Ca3In2Ge (Cmmm)

This crystal was built from Ca3In2Sn (Cmmm) by replacing Sn by Ge.

How was it computed?
Our DFT code relaxed the cell in r2SCAN, with our DFT code's soft PAW datasets, plane waves to 500 eV, Gaussian smearing of 0.1 eV. A copy was also relaxed with the hybrid HSE06 (our DFT code).

Computing times, on virtual CPUs of a shared AMD EPYC server
Method | k-points | One run
r2SCAN (our DFT code) | 7×7×9 | 50 s on 1 CPU
r2SCAN+rVV10 (our DFT code) | 7×7×9 | 49 s on 1 CPU
HSE06 (our DFT code) | 6×6×7 | 44 s on 4 CPUs
One run is the wall time to compute the 6-atom cell from scratch, at fixed geometry with those k-points, plus any analysis of its bands, orbitals and charges, which differs between methods.

The plasma energy is the unscreened one, from the bands' slopes on the Fermi surface, which was sampled on a fine grid of its own, and not on the k-mesh. It is not the plasmon's energy, which is shifted by transitions between bands. Among metals that have been measured, Drude fits to optical data mostly come within 10% of such values for simple and noble metals. They are up to about 40% lower for transition metals and their compounds, and lower still for strongly correlated ones. The mean over directions is a root mean square. The product ρλ of resistivity and mean free path follows from the Fermi surface alone, which was sampled on a fine grid of its own, and not on the k-mesh. It assumes one mean free path λ for all electrons, and gives neither ρ nor λ by itself. The smaller it is, the less resistivity a thin film's or wire's surfaces add. As a guide to real films it is rough: among metals that have been measured, fits to resistivity against thickness match it for some, and are larger for most, at times tenfold. The mean over directions is a harmonic one. HSE06 tends to make a metal's bands too wide and its moments too large, so a GGA is often nearer to measurement.

Where are the atoms?
The crystal is orthorhombic (Cmmm). Its primitive cell in POSCAR format:
Ca3In2Ge
1.0
2.6366 -8.5464 0
2.6366 8.5464 0
0 0 3.5574
Ca In Ge
3 2 1
Direct
0 0 0
0.6433 0.3567 0
0.3567 0.6433 0
0.8074 0.1926 0.5
0.1926 0.8074 0.5
0.5 0.5 0.5

What is known of its stability?
At 0 K, HSE06 finds no imaginary vibration at the zone centre, though the machine-learned potential PET-MAD-S 1.6 finds it unstable, with imaginary vibration in a supercell of 24 atoms (down to 39i cm⁻¹).

What does the calculation predict?
Method | Formation energy (eV/atom) | Volume per atom (Å³) | Drude plasma energy (mean over directions), in eV | Resistivity times mean free path, ρλ (mean over directions), in 10⁻¹⁶ Ω m²
r2SCAN | −0.599 | 26.72 | 3.78 | 29.6
HSE06 | −0.505 | 27.35 | n/a | n/a

It has no band gap in r2SCAN. It has none in HSE06 either. r2SCAN-L in the program VASP has no result, as it failed a test of convergence.